Computed properties of FeSiAl (I4mm)

FeSiAl was modelled from FeGaAl (I4mm) by replacing Ga by Ge, then replacing Ge by Si.

The geometry is from PBEsol (VASP, 500 eV cutoff) under symmetry constraints. Single-point runs followed with MGGAC (VASP). Values from the machine-learned potential PET-OMat-S follow a separate relaxation.

Computing times, on virtual CPUs of a shared Intel Xeon server
Method | k-points | One run
PBEsol (VASP) | 13×13×13 | not given
MGGAC (VASP) | 13×13×13 | not given
r2SCAN (GPAW) | 13×13×13 | 2.5 min on 8 CPUs
RPA@PBEsol (VASP) | n/a | not given
PET-OMat-S | n/a | under 1 s on 1 CPU
PBEsol+DMFT (w2dynamics) | 18×18×18 | not given
One run is the wall time to compute the 3-atom cell from scratch, at fixed geometry with those k-points, plus any analysis of its bands, orbitals and charges, which differs between methods. The RPA's time for a cell covers about twenty starts of its program, on the primitive cell and several k-meshes, which count as one run. DMFT's k-points and times are for primitive cells, which can have fewer atoms, and one run covers its bands and all the iterations of its loop.

The anisotropy is the energy with the spins across an axis, as a mean over such directions, less that with them along it. Here that axis is the crystal's main axis of symmetry. It is the spin-orbit part alone, with no dipolar or shape energy, for a perfectly ordered crystal at 0 K, from the magnetic force theorem on a finer k-mesh than the one listed (in the first method, 22×22×22). In tests on 17 metals, PBEsol gave the measured sign for 16, but came within a factor of two for only 10. MGGAC is a meta-GGA whose exchange comes from a model hole and depends on the kinetic energy density alone. Bulk FeSiAl was computed with parallel spins. At its relaxed geometry under PBEsol, the lower of two antiparallel starts ends within 15 meV per magnetic atom, so the true order is left open.

Property | Method and value
Formation energy (eV/atom) | PBEsol gives −0.425, PET-OMat-S gives −0.342
Spin moment per atom (μB) | PBEsol gives 0.30, MGGAC gives 0.33
Volume per atom (Å³) | PBEsol gives 12.00, PET-OMat-S gives 12.30
Magnetocrystalline anisotropy (positive for an easy axis), in meV/atom | PBEsol gives −0.046

It has no band gap in PBEsol, and the states at the Fermi level are mainly Fe d. Dynamical mean-field theory (PBEsol+DMFT in w2dynamics; U = 6.6 eV and J = 0.82 eV on Fe d) describes the paramagnet at 600 K. Such results depend on U and J. The paramagnet is a metal whose quasiparticles are damped, so its mass enhancement is rough. It has a mass enhancement of 2.2 and no large unscreened d moment.

At 0 K, PBEsol finds no imaginary vibration at the zone centre. The RPA's numerical error is about 5 meV per atom in a crystal with a clear gap and 15 in one without (40 in a magnetic metal), or at times three times that, so it doesn't resolve smaller differences. Its formation energies count from magnetic elements whose own energies can be 0.1 to 0.2 eV per atom off. In RPA@PBEsol (VASP), at the PBEsol geometry and so with some strain energy, this crystal's formation energy from the elements is −0.242 eV/atom.

The crystal is tetragonal (I4mm). Its primitive cell in fractional coordinates:
a, b, c = 3.039, 3.039, 4.451 Å; α, β, γ = 109.96°, 70.04°, 90°
Al 0.6613 0.3387 0.6773
Fe 0.9877 0.0123 0.0246
Si 0.3457 0.6543 0.3086